Relaxed structures: MgPt7Ge2Bi2

In MgPt7Ge2Bi2, one Ge atom in 4 was replaced by Al, Ga or Sb. All runs used one cell of 24 atoms, in which the atoms and the lattice relaxed.

MgPt7Ge2Bi2 (Fmmm), relaxed in r2SCAN:
{"group": "Fmmm", "cell": {"a": 5.593, "b": 5.595, "c": 30.191}, "sites": [["Bi", "8i", 0, 0, 0.2099], ["Ge", "8i", 0, 0, 0.3839], ["Mg", "4a", 0, 0, 0], ["Pt", "4b", 0, 0, 0.5], ["Pt", "8i", 0, 0, 0.3036], ["Pt", "16j", 0.25, 0.25, 0.0666]]}

MgPt7Ge2Bi2 (Fmmm), relaxed in PBEsol:
{"group": "Fmmm", "cell": {"a": 5.55, "b": 5.554, "c": 30.213}, "sites": [["Bi", "8i", 0, 0, 0.2103], ["Ge", "8i", 0, 0, 0.3836], ["Mg", "4a", 0, 0, 0], ["Pt", "4b", 0, 0, 0.5], ["Pt", "8i", 0, 0, 0.3037], ["Pt", "16j", 0.25, 0.25, 0.0663]]}

MgPt7Ge2Bi2 (started in Fmmm), relaxed in HSE06:
{"group": "I4/mmm", "cell": {"a": 3.945, "c": 30.217}, "sites": [["Bi", "4e", 0, 0, 0.2105], ["Ge", "4e", 0, 0, 0.3841], ["Mg", "2a", 0, 0, 0], ["Pt", "2b", 0, 0, 0.5], ["Pt", "4e", 0, 0, 0.3038], ["Pt", "8g", 0, 0.5, 0.0668]]}

Al substituting for Ge in MgPt7Ge2Bi2 (Fmmm), 1 in 4, relaxed in r2SCAN:
24
Lattice="3.9496 3.9496 0 3.9493 -3.9493 0 -1.9748 -1.9748 -15.1242" pbc="T T T"
Mg 1.975 -1.975 -15.113
Mg 1.975 1.975 -15.112
Pt 1.973 -3.949 -13.107
Pt 0 -1.976 -13.107
Pt 3.949 -1.973 -13.107
Pt 1.976 0 -13.107
Ge 0 0 -11.613
Ge 3.949 0 -11.611
Pt 0 0 -9.187
Pt 3.949 0 -9.19
Bi 1.975 1.975 -8.85
Bi 1.975 -1.975 -8.729
Bi 0 0 -6.33
Bi 3.949 0 -6.335
Pt 1.975 1.975 -5.982
Pt 1.975 -1.975 -5.907
Al 1.975 1.975 -3.562
Ge 1.975 -1.975 -3.484
Pt 3.967 -1.975 -2.013
Pt 1.975 0.018 -2.013
Pt 5.924 -0.017 -2.013
Pt 3.932 1.975 -2.013
Pt 1.975 -1.975 -0.003
Pt 1.975 1.975 -0.003

Al substituting for Ge in MgPt7Ge2Bi2 (Fmmm), 1 in 4, relaxed in PBEsol:
24
Lattice="3.923 3.923 0 3.9209 -3.9209 0 -1.9615 -1.9615 -15.1259" pbc="T T T"
Mg 1.96 -1.96 -15.114
Pt 0 0 -15.124
Mg 1.961 1.961 -15.113
Pt 1.958 -3.922 -13.119
Pt -0.001 -1.963 -13.119
Pt 3.922 -1.958 -13.119
Pt 1.963 0.001 -13.119
Ge 0 0 -11.606
Ge 3.922 0.001 -11.603
Pt 0 0 -9.189
Pt 3.922 0.001 -9.191
Bi 1.961 1.961 -8.844
Bi 1.96 -1.96 -8.718
Bi 0 0 -6.344
Bi 3.922 0.001 -6.347
Pt 1.961 1.961 -5.996
Pt 1.96 -1.96 -5.902
Al 1.961 1.961 -3.578
Ge 1.96 -1.96 -3.49
Pt 3.94 -1.96 -2
Pt 1.961 0.019 -2
Pt 5.883 -0.017 -2
Pt 3.904 1.962 -2
Pt 1.96 -1.96 -0.006

Al substituting for Ge in MgPt7Ge2Bi2 (Fmmm), 1 in 4, relaxed in HSE06:
24
Lattice="3.9376 3.9376 0 3.9382 -3.9382 0 -1.9688 -1.9688 -15.1456" pbc="T T T"
Mg 1.969 -1.969 -15.132
Mg 1.969 1.969 -15.13
Pt 1.968 -3.937 -13.12
Pt 0.001 -1.97 -13.12
Pt 3.937 -1.968 -13.12
Pt 1.97 -0.001 -13.12
Ge 0 0 -11.633
Ge 3.938 0 -11.633
Pt 0 0 -9.203
Pt 3.938 0 -9.21
Bi 1.969 1.969 -8.854
Bi 1.969 -1.969 -8.713
Bi 0 0 -6.352
Bi 3.938 0 -6.362
Pt 1.969 1.969 -5.995
Pt 1.969 -1.969 -5.903
Al 1.969 1.969 -3.569
Ge 1.969 -1.969 -3.482
Pt 3.956 -1.97 -2.022
Pt 1.969 0.018 -2.022
Pt 5.907 -0.019 -2.022
Pt 3.919 1.969 -2.022
Pt 1.969 -1.969 -0.006
Pt 1.969 1.969 -0.003

Ga substituting for Ge in MgPt7Ge2Bi2 (Fmmm), 1 in 4, relaxed in r2SCAN:
24
Lattice="3.9485 3.9485 0 3.9485 -3.9485 0 -1.9742 -1.9742 -15.1535" pbc="T T T"
Mg 1.974 -1.974 -15.134
Pt 0 0 -15.146
Mg 1.974 1.974 -15.135
Pt 1.972 -3.949 -13.133
Pt 0 -1.977 -13.133
Pt 3.949 -1.972 -13.133
Pt 1.977 0 -13.133
Ge 0 0 -11.637
Ge 3.949 0 -11.633
Pt 0 0 -9.211
Pt 3.949 0 -9.21
Bi 1.974 1.974 -8.86
Bi 1.974 -1.974 -8.747
Bi 0 0 -6.364
Bi 3.949 0 -6.363
Pt 1.974 1.974 -6.038
Pt 1.974 -1.974 -5.907
Ga 1.974 1.974 -3.607
Ge 1.974 -1.974 -3.479
Pt 3.965 -1.974 -1.998
Pt 1.974 0.016 -1.998
Pt 5.923 -0.016 -1.998
Pt 3.932 1.974 -1.998
Pt 1.974 -1.974 -0.004

Ga substituting for Ge in MgPt7Ge2Bi2 (Fmmm), 1 in 4, relaxed in PBEsol:
24
Lattice="3.9219 3.9219 0 3.9194 -3.9194 0 -1.9609 -1.9609 -15.1571" pbc="T T T"
Mg 1.96 -1.96 -15.137
Pt 0 0 -15.146
Mg 1.961 1.961 -15.139
Pt 1.956 -3.921 -13.146
Pt -0.001 -1.963 -13.146
Pt 3.921 -1.956 -13.146
Pt 1.963 0.001 -13.146
Ge 0 0 -11.632
Ge 3.921 0.001 -11.626
Pt 0 0 -9.216
Pt 3.921 0.001 -9.215
Bi 1.961 1.961 -8.854
Bi 1.96 -1.96 -8.736
Bi 0 0 -6.377
Bi 3.921 0.001 -6.376
Pt 1.961 1.961 -6.042
Pt 1.96 -1.96 -5.903
Ga 1.961 1.961 -3.617
Ge 1.96 -1.96 -3.486
Pt 3.937 -1.959 -1.987
Pt 1.961 0.018 -1.987
Pt 5.881 -0.015 -1.987
Pt 3.904 1.961 -1.987
Pt 1.96 -1.96 -0.008

Ga substituting for Ge in MgPt7Ge2Bi2 (Fmmm), 1 in 4, relaxed in HSE06:
24
Lattice="3.935 3.935 0 3.9368 -3.9368 0 -1.9675 -1.9675 -15.1943" pbc="T T T"
Mg 1.968 -1.968 -15.169
Pt 0 0 -15.184
Mg 1.967 1.967 -15.169
Pt 1.967 -3.937 -13.161
Pt 0 -1.97 -13.161
Pt 3.937 -1.967 -13.161
Pt 1.97 0 -13.161
Ge 0 0 -11.672
Ge 3.936 -0.001 -11.669
Pt 0 0 -9.243
Pt 3.936 -0.001 -9.244
Bi 1.967 1.967 -8.88
Bi 1.968 -1.968 -8.741
Bi 0 0 -6.402
Bi 3.936 -0.001 -6.404
Pt 1.967 1.967 -6.064
Pt 1.968 -1.968 -5.909
Ga 1.967 1.967 -3.624
Ge 1.968 -1.968 -3.479
Pt 3.953 -1.969 -2.006
Pt 1.968 0.016 -2.006
Pt 5.904 -0.018 -2.006
Pt 3.919 1.967 -2.006
Pt 1.968 -1.968 -0.005

Sb substituting for Ge in MgPt7Ge2Bi2 (Fmmm), 1 in 4, relaxed in r2SCAN:
24
Lattice="3.9653 3.9653 0 3.9627 -3.9627 0 -1.9826 -1.9826 -15.2755" pbc="T T T"
Mg 1.981 -1.981 -15.227
Pt 0 0 -15.245
Pt 3.964 0.001 -15.223
Mg 1.983 1.983 -15.224
Pt 1.984 -3.963 -13.224
Pt 0 -1.979 -13.224
Pt 3.963 -1.984 -13.224
Pt 1.979 0 -13.224
Ge 0 0 -11.732
Ge 3.964 0.001 -11.742
Pt 0 0 -9.307
Pt 3.964 0.001 -9.315
Bi 1.983 1.983 -8.983
Bi 1.981 -1.981 -8.841
Bi 0 0 -6.489
Bi 3.964 0.001 -6.5
Pt 1.983 1.983 -6.199
Pt 1.981 -1.981 -5.973
Sb 1.983 1.983 -3.605
Ge 1.981 -1.981 -3.525
Pt 3.933 -1.981 -1.958
Pt 1.981 -0.03 -1.958
Pt 5.947 0.032 -1.958
Pt 3.995 1.984 -1.958

Sb substituting for Ge in MgPt7Ge2Bi2 (Fmmm), 1 in 4, relaxed in PBEsol:
24
Lattice="3.9351 3.9351 0 3.9316 -3.9316 0 -1.9676 -1.9676 -15.2819" pbc="T T T"
Pt 0 0 -15.251
Mg 1.966 -1.966 -15.236
Pt 3.933 0.002 -15.231
Mg 1.968 1.968 -15.234
Pt 1.968 -3.932 -13.241
Pt -0.001 -1.964 -13.241
Pt 3.932 -1.968 -13.241
Pt 1.964 0.001 -13.241
Ge 0 0 -11.726
Ge 3.933 0.002 -11.737
Pt 0 0 -9.309
Pt 3.933 0.002 -9.32
Bi 1.968 1.968 -8.98
Bi 1.966 -1.966 -8.83
Bi 0 0 -6.497
Bi 3.933 0.002 -6.511
Pt 1.968 1.968 -6.199
Pt 1.966 -1.966 -5.967
Sb 1.968 1.968 -3.619
Ge 1.966 -1.966 -3.532
Pt 3.906 -1.966 -1.951
Pt 1.966 -0.026 -1.951
Pt 5.901 0.03 -1.951
Pt 3.961 1.969 -1.951

Sb substituting for Ge in MgPt7Ge2Bi2 (Fmmm), 1 in 4, relaxed in HSE06:
24
Lattice="3.9551 3.9551 0 3.9532 -3.9532 0 -1.9775 -1.9775 -15.2781" pbc="T T T"
Mg 1.977 -1.977 -15.232
Pt 0 0 -15.248
Pt 3.954 0.001 -15.227
Mg 1.978 1.978 -15.23
Pt 1.979 -3.953 -13.224
Pt 0 -1.974 -13.224
Pt 3.953 -1.979 -13.224
Pt 1.974 0 -13.224
Ge 3.954 0.001 -11.751
Ge 0 0 -11.738
Pt 0 0 -9.312
Pt 3.954 0.001 -9.322
Bi 1.978 1.978 -8.958
Bi 1.977 -1.977 -8.826
Bi 0 0 -6.504
Bi 3.954 0.001 -6.518
Pt 1.978 1.978 -6.18
Pt 1.977 -1.977 -5.972
Sb 1.978 1.978 -3.594
Ge 1.977 -1.977 -3.523
Pt 3.923 -1.977 -1.966
Pt 1.977 -0.03 -1.966
Pt 5.932 0.032 -1.966
Pt 3.985 1.978 -1.966
